Relaxed structures: RuPt5Pd4

Films of RuPt5Pd4 with (110) faces were cut to different thicknesses. Each has the bulk's composition, and bare surfaces. The in-plane lattice was held at the bulk's, and all atoms relaxed.

The (110) surface of RuPt5Pd4 (P4/mmm), 3.9 Å film, relaxed in r2SCAN:
20
Lattice="19.6717 0 0 0 3.8947 0 0 0 14.936" pbc="T T F"
Pd 3.939 1.947 6.44
Pd 7.874 1.947 6.447
Pd 11.798 1.947 6.447
Pd 15.733 1.947 6.44
Pt 1.964 0 6.551
Pt 5.914 0 6.591
Pt 9.836 0 6.59
Pt 13.758 0 6.591
Pt 17.707 0 6.551
Ru 0 1.947 6.748
Ru 0 0 8.188
Pt 5.914 1.947 8.345
Pt 9.836 1.947 8.346
Pt 13.758 1.947 8.345
Pt 1.964 1.947 8.385
Pt 17.707 1.947 8.385
Pd 3.939 0 8.496
Pd 7.874 0 8.489
Pd 11.798 0 8.489
Pd 15.733 0 8.496

The (110) surface of RuPt5Pd4 (P4/mmm), 3.9 Å film, relaxed in PBEsol:
20
Lattice="19.5122 0 0 0 3.872 0 0 0 14.936" pbc="T T F"
Pd 3.917 1.936 6.464
Pd 7.811 1.936 6.47
Pd 11.702 1.936 6.47
Pd 15.595 1.936 6.464
Pt 1.954 0 6.557
Pt 5.869 0 6.588
Pt 9.756 0 6.588
Pt 13.643 0 6.588
Pt 17.558 0 6.557
Ru 0 1.936 6.733
Ru 0 0 8.203
Pt 5.869 1.936 8.348
Pt 9.756 1.936 8.348
Pt 13.643 1.936 8.348
Pt 1.954 1.936 8.379
Pt 17.558 1.936 8.379
Pd 3.917 0 8.472
Pd 7.811 0 8.466
Pd 11.702 0 8.466
Pd 15.595 0 8.472

The (110) surface of RuPt5Pd4 (P4/mmm), 5.8 Å film, relaxed in r2SCAN:
30
Lattice="19.6717 0 0 0 3.8947 0 0 0 16.872" pbc="T T F"
Pd 3.845 1.947 6.432
Pd 7.836 1.947 6.435
Pd 11.836 1.947 6.435
Pd 15.827 1.947 6.432
Pt 1.822 0 6.537
Pt 17.85 0 6.537
Pt 5.867 0 6.607
Pt 9.836 0 6.609
Pt 13.805 0 6.607
Ru 0 1.947 6.644
Ru 0 0 8.436
Pd 3.85 0 8.436
Pd 7.856 0 8.436
Pd 11.816 0 8.436
Pd 15.822 0 8.436
Pt 1.928 1.947 8.436
Pt 5.837 1.947 8.436
Pt 9.836 1.947 8.436
Pt 13.835 1.947 8.436
Pt 17.744 1.947 8.436
Ru 0 1.947 10.228
Pt 1.822 0 10.335
Pt 5.867 0 10.265
Pt 9.836 0 10.263
Pt 13.805 0 10.265
Pt 17.85 0 10.335
Pd 3.845 1.947 10.44
Pd 7.836 1.947 10.437
Pd 11.836 1.947 10.437
Pd 15.827 1.947 10.44

The (110) surface of RuPt5Pd4 (P4/mmm), 5.8 Å film, relaxed in PBEsol:
30
Lattice="19.5122 0 0 0 3.872 0 0 0 16.872" pbc="T T F"
Pd 3.838 1.936 6.461
Pd 7.784 1.936 6.458
Pd 11.729 1.936 6.458
Pd 15.674 1.936 6.461
Pt 1.832 0 6.556
Pt 5.832 0 6.607
Pt 9.756 0 6.612
Pt 13.68 0 6.607
Pt 17.681 0 6.556
Ru 0 1.936 6.648
Ru 0 0 8.436
Pd 3.841 0 8.436
Pd 7.795 0 8.436
Pd 11.718 0 8.436
Pd 15.671 0 8.436
Pt 1.916 1.936 8.436
Pt 5.807 1.936 8.436
Pt 9.756 1.936 8.436
Pt 13.705 1.936 8.436
Pt 17.596 1.936 8.436
Ru 0 1.936 10.224
Pt 1.832 0 10.316
Pt 5.832 0 10.265
Pt 9.756 0 10.26
Pt 13.68 0 10.265
Pt 17.681 0 10.316
Pd 3.838 1.936 10.411
Pd 7.784 1.936 10.414
Pd 11.729 1.936 10.414
Pd 15.674 1.936 10.411
